Relaxed structures: ScPb2TaO6

Biaxial strain was applied to ScPb2TaO6 in the (010) plane. Positive strain is tensile. Indices refer to the conventional cell of the ordered crystal (Amm2). The atoms and the rest of the lattice relaxed, so that the only stress is the imposed one.

ScPb2TaO6 (Amm2), +1.2% biaxial strain in the (010) plane, relaxed in PBEsol:
{"group": "Amm2", "cell": {"a": 8.183, "b": 5.717, "c": 5.909}, "sites": [["O", "4c", 0.2374, 0, 0.461], ["O", "4d", 0, 0.2488, 0.2269], ["O", "4e", 0.5, 0.2332, 0.2226], ["Pb", "4c", 0.2773, 0, 0.0583], ["Sc", "2b", 0.5, 0, 0.5032], ["Ta", "2a", 0, 0, 0.5191]]}

ScPb2TaO6 (Amm2), +2.4% biaxial strain in the (010) plane, relaxed in PBEsol:
{"group": "Amm2", "cell": {"a": 8.28, "b": 5.675, "c": 5.979}, "sites": [["O", "4c", 0.2363, 0, 0.4603], ["O", "4d", 0, 0.2485, 0.2231], ["O", "4e", 0.5, 0.2339, 0.2228], ["Pb", "4c", 0.2776, 0, 0.0637], ["Sc", "2b", 0.5, 0, 0.5028], ["Ta", "2a", 0, 0, 0.5171]]}

ScPb2TaO6 (Amm2), +3.6% biaxial strain in the (010) plane, relaxed in PBEsol:
{"group": "Amm2", "cell": {"a": 8.377, "b": 5.635, "c": 6.049}, "sites": [["O", "4c", 0.2351, 0, 0.4595], ["O", "4d", 0, 0.2482, 0.2193], ["O", "4e", 0.5, 0.2346, 0.2229], ["Pb", "4c", 0.2778, 0, 0.0691], ["Sc", "2b", 0.5, 0, 0.5026], ["Ta", "2a", 0, 0, 0.5154]]}

ScPb2TaO6 (Amm2), +3.6% biaxial strain in the (010) plane, other dimensions held, relaxed in PBEsol:
{"group": "Amm2", "cell": {"a": 8.377, "b": 5.762, "c": 6.049}, "sites": [["O", "4c", 0.2348, 0, 0.4586], ["O", "4d", 0, 0.2489, 0.7189], ["O", "4e", 0.5, 0.2328, 0.2199], ["Pb", "4c", 0.278, 0, 0.071], ["Sc", "2b", 0.5, 0, 0.5042], ["Ta", "2a", 0, 0, 0.5188]]}
